Monoclinic Na5H3F2 from first principles

Na5H3F2 was modelled from K5H3F2 (C2/m) by replacing K by Na.

The geometry is from r2SCAN (our DFT code, 500 eV cutoff) under symmetry constraints. Single-point runs followed with the hybrid HSE06 (our DFT code). Values from PBEsol (our DFT code) and the machine-learned potential PET-MAD-S 1.6 follow a separate relaxation.

Computing times, on virtual CPUs of a shared Intel Xeon server
Method | k-points | One run
r2SCAN (our DFT code) | 9×9×9 | 3.5 min on 1 CPU
r2SCAN (GPAW) | 9×9×9 | not given
PBEsol (our DFT code) | 9×9×9 | 2.3 min on 1 CPU
r2SCAN+SOC (our DFT code) | 9×9×9 | 3.4 min on 2 CPUs
HSE06 (our DFT code) | 9×9×9 | 2 min on 8 CPUs
HSE06+BSE (VASP) | 7×7×7 | not given
PET-MAD-S 1.6 | n/a | under 1 s on 1 CPU
One run is the wall time to compute the 10-atom cell from scratch, at fixed geometry with those k-points, plus any analysis of its bands, orbitals and charges, which differs between methods. The time of a method with +BSE in its name includes its semilocal bands and screening, but not the run whose gap it borrows.

Monoclinic, C2/m (No. 12), with a = 11.017 Å, b = 3.324 Å, c = 8.145 Å, β = 119.5°
H 2c (0, 0, 1/2), 4i (0.1994, 0, 0.297)
F 4i (0.3994, 0, 0.098)
Na 2a (0, 0, 0), 4i (0.8007, 0, 0.194), 4i (0.5980, 0, 0.396)

At 0 K, PBEsol finds no imaginary vibration at the zone centre.

Property | r2SCAN | HSE06 | PBEsol | PET-MAD-S 1.6
Band gap (eV) | 4.69 | 5.29 | 3.88 | n/a
Formation energy (eV/atom) | −1.346 | n/a | −1.205 | −1.354
Volume per atom (Å³) | 12.98 | n/a | 13.12 | 12.84
Bulk modulus (GPa) | n/a | n/a | 32 | 30
Harmonic-mean electron mass (m_e) | 0.706 | 0.690 | 0.694 | n/a
Harmonic-mean hole mass (m_e) | 1.74 | 1.59 | 1.58 | n/a
Shear modulus (GPa) | n/a | n/a | 24 | 26
Debye temperature from elasticity (K) | n/a | n/a | 485 | 503
Highest TO phonon at Γ (cm⁻¹) | n/a | n/a | 862 | 875

In r2SCAN the gap is indirect; the valence edge is mainly H s; the conduction edge is mainly Na s. Excitons were added by the Bethe-Salpeter equation (HSE06+BSE, in VASP), on PBEsol bands moved rigidly to the gap of HSE06. In tests, such excitons' binding energies lay up to 35% above those of published calculations. The ions are held still. In a polar crystal their screening weakens the real binding, at times severalfold if it is well under 1 eV. The equation's k-mesh and limited bands can put its refractive index 5% off, or 10% near the absorption edge. HSE06's gap is often 1 to 3 eV too narrow in a wide-gap crystal, and about 1 eV in a thin film, which puts the excitons too low by as much, and an index up to 15% too high. In HSE06+BSE, the lowest direct exciton's binding energy is 1.28 eV, the lowest bright exciton's energy is 4.72 eV and the mean refractive index at 589 nm is 1.78. The binding energy counts from the smallest direct gap, and that exciton is bright.